Relaxed structures: Cs2InCrCl6

In Cs2InCrCl6, a fraction x of the Cl atoms was replaced by I. Every composition used one cell of 10 atoms with 6 of these sites, and the atoms and the lattice relaxed.

Cs2InCrI2Cl4 (I4/mmm), spin-polarized, unstable to distortion according to a learned potential, relaxed in PBEsol:
{"group": "I4/mmm", "cell": {"a": 7.543, "c": 11.719}, "sites": [["Cl", "8h", 0.2199, 0.2199, 0.5], ["Cr", "2b", 0, 0, 0.5], ["Cs", "4d", 0, 0.5, 0.25], ["I", "4e", 0, 0, 0.2671], ["In", "2a", 0, 0, 0]]}

Cs2InCrI2Cl4 (I4/mmm), spin-polarized, unstable to distortion according to a learned potential, relaxed in r2SCAN:
{"group": "I4/mmm", "cell": {"a": 7.679, "c": 11.907}, "sites": [["Cl", "8h", 0.2188, 0.2188, 0.5], ["Cr", "2b", 0, 0, 0.5], ["Cs", "4d", 0, 0.5, 0.25], ["I", "4e", 0, 0, 0.2667], ["In", "2a", 0, 0, 0]]}

Cs2InCrI3Cl3 (Fmm2), spin-polarized, unstable to distortion according to a learned potential, relaxed in PBEsol:
{"group": "Fmm2", "cell": {"a": 10.558, "b": 11.779, "c": 11.268}, "sites": [["Cl", "4a", 0, 0, 0.2813], ["Cl", "8d", 0.2206, 0, 0.4909], ["Cr", "4a", 0, 0, 0.4901], ["Cs", "8b", 0.25, 0.25, 0.2507], ["I", "4a", 0, 0, 0.7328], ["I", "8c", 0, 0.2321, 0.4963], ["In", "4a", 0, 0, 0.0199]]}

Cs2InCrI3Cl3 (Fmm2), spin-polarized, unstable to distortion according to a learned potential, relaxed in r2SCAN:
{"group": "Fmm2", "cell": {"a": 10.747, "b": 11.994, "c": 11.497}, "sites": [["Cl", "4a", 0, 0, 0.283], ["Cl", "8d", 0.2195, 0, 0.4913], ["Cr", "4a", 0, 0, 0.4899], ["Cs", "8b", 0.25, 0.25, 0.2503], ["I", "4a", 0, 0, 0.7327], ["I", "8c", 0, 0.2324, 0.496], ["In", "4a", 0, 0, 0.0191]]}

Cs2InCrI5Cl (I4mm), spin-polarized, not the ground state, relaxed in PBEsol:
{"group": "I4mm", "cell": {"a": 8.334, "c": 11.138}, "sites": [["Cl", "2a", 0, 0, 0.7176], ["Cr", "2a", 0, 0, 0.5074], ["Cs", "4b", 0, 0.5, 0.2532], ["I", "2a", 0, 0, 0.2654], ["I", "8c", 0.2315, 0.2315, 0.5072], ["In", "2a", 0, 0, 0.9745]]}

Cs2InCrI5Cl (I4mm), spin-polarized, not the ground state, relaxed in r2SCAN:
{"group": "I4mm", "cell": {"a": 8.507, "c": 11.359}, "sites": [["Cl", "2a", 0, 0, 0.7168], ["Cr", "2a", 0, 0, 0.5081], ["Cs", "4b", 0, 0.5, 0.2528], ["I", "2a", 0, 0, 0.2664], ["I", "8c", 0.2313, 0.2313, 0.507], ["In", "2a", 0, 0, 0.975]]}
